Relaxed structures: Mg4SeTe3

One point defect at a time was put into Mg4SeTe3: Se vacancy; Cu interstitial. The perfect cell has 32 atoms. Its lattice was held, and the atoms relaxed.

A neutral Se vacancy in Mg4SeTe3 (Cm), 32-atom cell, relaxed in PBE (VASP):
31
Lattice="-3.6861 -4.5214 6.8956 3.6861 -4.5214 -6.8956 12.9447 4.5214 6.9171" pbc="T T T"
Mg 5.735 -4.456 -2.81
Te 3.566 -4.473 -1.021
Mg 3.755 -6.737 0.597
Mg 3.842 -2.197 0.576
Mg 12.138 0.032 0.57
Mg 7.672 0.112 0.583
Mg -0.522 -6.74 1.081
Mg 7.707 -4.398 1.104
Te 6.293 -2.121 1.905
Te 14.621 0.024 1.863
Te 10.03 -0.009 2.378
Te 1.844 -2.239 2.522
Te 1.878 -6.598 2.636
Mg 10.366 -2.226 4.106
Mg 10.443 2.214 4.057
Mg 2.402 -4.338 4.381
Mg 6.078 1.5 4.395
Mg 13.989 0.012 4.64
Mg 5.34 -2.522 4.719
Se 12.75 2.274 5.327
Se 12.715 -2.229 5.357
Se 4.353 -0.104 5.38
Te 8.068 -2.308 5.778
Te -0.072 -4.455 5.853
Te 8.28 2.216 5.879
Mg 8.453 -0.098 7.453
Mg 12.364 2.257 7.943
Te 2.609 -2.22 8.676
Te 10.905 0.004 8.776
Te 6.467 0.006 9.398
Mg 10.308 0.035 11.548

A neutral Cu interstitial in Mg4SeTe3 (Cm), 32-atom cell, spin-polarized, relaxed in PBE (VASP):
33
Lattice="-3.6861 -4.5214 6.8956 3.6861 -4.5214 -6.8956 12.9447 4.5214 6.9171" pbc="T T T"
Cu 4.536 -4.453 -5.666
Mg 5.755 -4.453 -2.786
Mg 9.35 -2.208 -2.277
Te 3.53 -4.453 -1.088
Mg 3.827 -6.705 0.523
Mg 3.827 -2.2 0.523
Mg 12.108 0.069 0.502
Mg 7.702 -4.453 1.009
Mg 7.666 0.069 0.987
Te 6.265 -2.2 1.853
Te 14.569 0.069 1.854
Te 1.788 -6.712 2.428
Te 1.788 -2.194 2.428
Te 10.087 0.069 2.406
Mg 2.115 -4.453 4.138
Mg 10.335 -2.163 4.059
Mg 10.335 2.3 4.059
Mg 5.664 -2.177 4.619
Mg 13.913 0.069 4.594
Se 4.448 -4.453 5.296
Se 12.627 -2.102 5.297
Se 4.393 0.069 5.297
Se 12.627 2.239 5.297
Te -0.084 -4.453 5.844
Te 8.189 -2.149 5.862
Te 8.189 2.286 5.862
Mg 8.507 0.069 7.541
Mg 12.229 -2.124 7.873
Mg 12.229 2.261 7.873
Te 2.578 -2.184 8.748
Te 10.874 0.069 8.996
Te 6.411 0.069 9.371
Mg 10.153 0.069 11.953
